Relaxed structures: InSb3Se2Te4

Films of InSb3Se2Te4 with (010) faces were cut to different thicknesses. Each has the bulk's composition, and bare surfaces. Indices refer to the conventional cell of the ordered crystal (Cm). The in-plane lattice was held at the bulk's, and all atoms relaxed.

InSb3Se2Te4 (Cm), relaxed in PBE (VASP):
{"group": "Cm", "cell": {"a": 21.105, "b": 4.249, "c": 7.318, "beta": 96.5}, "sites": [["In", "2a", 0.097, 0, 0.6861], ["Sb", "2a", 0.0976, 0.5, 0.1988], ["Sb", "2a", 0.4022, 0.5, 0.3103], ["Sb", "2a", 0.4058, 0, 0.8016], ["Se", "2a", 0.1657, 0, 0.3829], ["Se", "2a", 0.3339, 0.5, 0.6142], ["Te", "2a", 0.0001, 0, 0.9981], ["Te", "2a", 0.0028, 0.5, 0.51], ["Te", "2a", 0.1739, 0.5, 0.88], ["Te", "2a", 0.321, 0, 0.118]]}

The (010) surface of InSb3Se2Te4 (Cm), 4.2 Å film, relaxed in PBE (VASP):
20
Lattice="7.3169 0.0315 0 -2.4871 20.9606 0 0 0 15.1023" pbc="T T F"
Te 1.037 20.527 4.198
Te 6.259 3.961 4.9
Sb 0.961 1.956 5.018
Sb 3.906 18.945 5.287
In 4.597 1.844 5.567
Te -1.196 17.255 6.027
Se 2.56 2.985 6.75
Sb 0.388 19.408 6.752
Te 6.845 0.322 6.932
Se 2.451 17.773 7.05
Se 3.695 7.293 8.052
Te 5.602 10.803 8.17
Sb 1.632 8.928 8.351
Se 1.316 13.465 8.352
Te 0.047 6.775 9.076
In 3.353 12.325 9.535
Sb 5.15 8.465 9.815
Sb -0.282 12.436 10.084
Te 5.016 14.441 10.203
Te 2.28 10.047 10.904

The (010) surface of InSb3Se2Te4 (Cm), 6.3 Å film, relaxed in PBE (VASP):
30
Lattice="7.3169 0.0315 0 -2.4871 20.9606 0 0 0 17.2046" pbc="T T F"
Te 6.178 3.782 6.317
Te 5.158 10.433 6.337
Se 0.965 13.193 6.445
Te 4.236 0.557 6.48
Sb 1.353 2.395 6.502
Sb 1.104 7.862 6.493
Se 3.329 6.69 6.594
Sb 4.361 19.169 6.618
In 3.306 12.364 6.931
Te -0.79 17.452 7.107
Te 0.432 0.359 8.602
In 4.853 2.559 8.602
Se 2.296 3.744 8.602
Te -0.39 6.449 8.602
Sb 4.432 8.378 8.602
Te 1.763 9.822 8.602
Sb -0.415 12.147 8.602
Te 4.763 14.253 8.602
Se 2.996 18.043 8.602
Sb 0.711 19.907 8.602
Te -0.79 17.452 10.098
In 3.306 12.364 10.273
Se 3.329 6.69 10.61
Sb 4.361 19.169 10.587
Te 4.236 0.557 10.725
Sb 1.353 2.395 10.703
Sb 1.104 7.862 10.712
Se 0.965 13.193 10.76
Te 6.178 3.782 10.888
Te 5.158 10.433 10.867

The (010) surface of InSb3Se2Te4 (Cm), 8.4 Å film, relaxed in PBE (VASP):
40
Lattice="7.3169 0.0315 0 -2.4871 20.9606 0 0 0 19.3068" pbc="T T F"
Te 5.856 1.37 4.146
Sb 0.91 0.294 5.192
Se 3.609 8.773 6.024
Se 1.901 2.424 6.2
Te 1.345 19.621 6.401
In 4.38 1.571 6.548
Sb 1.349 10.071 6.51
Te -1.288 12.415 6.884
Se 2.265 14.643 7.067
Te -0.111 7.788 7.346
Te -0.988 16.337 7.398
Sb 3.483 17.698 7.39
Te 4.881 20.243 7.861
Te 5.793 3.418 8.147
Sb 4.862 9.283 8.24
In 3.879 13.204 8.568
Sb 0.272 14.017 8.666
Sb -0.009 18.694 8.797
Te 2.011 11.055 9.102
Se 3.899 7.001 9.444
Se 2.655 17.482 9.863
Te 3.254 0.574 10.205
Sb 1.234 8.213 10.51
Sb 1.516 3.537 10.64
In 5.123 2.723 10.739
Sb 3.618 19.764 11.067
Te 4.549 13.899 11.16
Te 6.125 9.763 11.446
Te 0.255 5.856 11.909
Sb 4.726 7.217 11.917
Te -1.354 18.269 11.961
Se 3.509 4.163 12.239
Te -0.045 1.935 12.422
In 3.136 12.052 12.759
Sb 0.106 20.552 12.797
Te 2.589 9.141 12.906
Se 0.657 12.905 13.107
Se 2.366 19.253 13.283
Sb -0.334 10.774 14.115
Te 4.612 11.851 15.16
